Relaxed structures: Y3Ni6Si2

A uniaxial stress strained Y3Ni6Si2 along [111]. Positive strain is tensile. Indices refer to the conventional cell of the ordered crystal (Im-3m). The atoms and the rest of the lattice relaxed, so that the only stress is the imposed one.

Y3Ni6Si2 (Im-3m), relaxed in PBE (Quantum ESPRESSO) (doubtful):
{"group": "Im-3m", "cell": {"a": 8.792}, "sites": [["Ni", "24h", 0, 0.3294, 0.3294], ["Si", "8c", 0.25, 0.25, 0.25], ["Y", "12e", 0, 0, 0.2868]]}

Y3Ni6Si2 (Im-3m), -1.2% uniaxial strain along [111], relaxed in PBE (Quantum ESPRESSO) (doubtful):
{"group": "R-3m", "cell": {"a": 12.463, "c": 7.52}, "sites": [["Ni", "18f", 0, 0.3296, 0], ["Ni", "18h", 0.1099, 0.2198, 0.5604], ["Si", "3b", 0, 0, 0.5], ["Si", "9d", 0, 0.5, 0.5], ["Y", "18h", 0.0954, 0.1908, 0.191]]}

Y3Ni6Si2 (Im-3m), +1.2% uniaxial strain along [111], relaxed in PBE (Quantum ESPRESSO) (doubtful):
{"group": "R-3m", "cell": {"a": 12.399, "c": 7.703}, "sites": [["Ni", "18f", 0, 0.3291, 0], ["Ni", "18h", 0.1097, 0.2194, 0.5613], ["Si", "3b", 0, 0, 0.5], ["Si", "9d", 0, 0.5, 0.5], ["Y", "18h", 0.0958, 0.1916, 0.1914]]}

Y3Ni6Si2 (Im-3m), +2.4% uniaxial strain along [111], relaxed in PBE (Quantum ESPRESSO) (doubtful):
{"group": "R-3m", "cell": {"a": 12.359, "c": 7.794}, "sites": [["Ni", "18f", 0, 0.329, 0], ["Ni", "18h", 0.1096, 0.2191, 0.5618], ["Si", "3b", 0, 0, 0.5], ["Si", "9d", 0, 0.5, 0.5], ["Y", "18h", 0.096, 0.1919, 0.1915]]}

Y3Ni6Si2 (Im-3m), +2.4% uniaxial strain along [111], other dimensions held, relaxed in PBE (Quantum ESPRESSO) (doubtful):
{"group": "R-3m", "cell": {"a": 12.429, "c": 7.794}, "sites": [["Ni", "18f", 0, 0.3285, 0], ["Ni", "18h", 0.1094, 0.2189, 0.5623], ["Si", "3b", 0, 0, 0.5], ["Si", "9d", 0, 0.5, 0.5], ["Y", "18h", 0.0962, 0.1924, 0.1921]]}
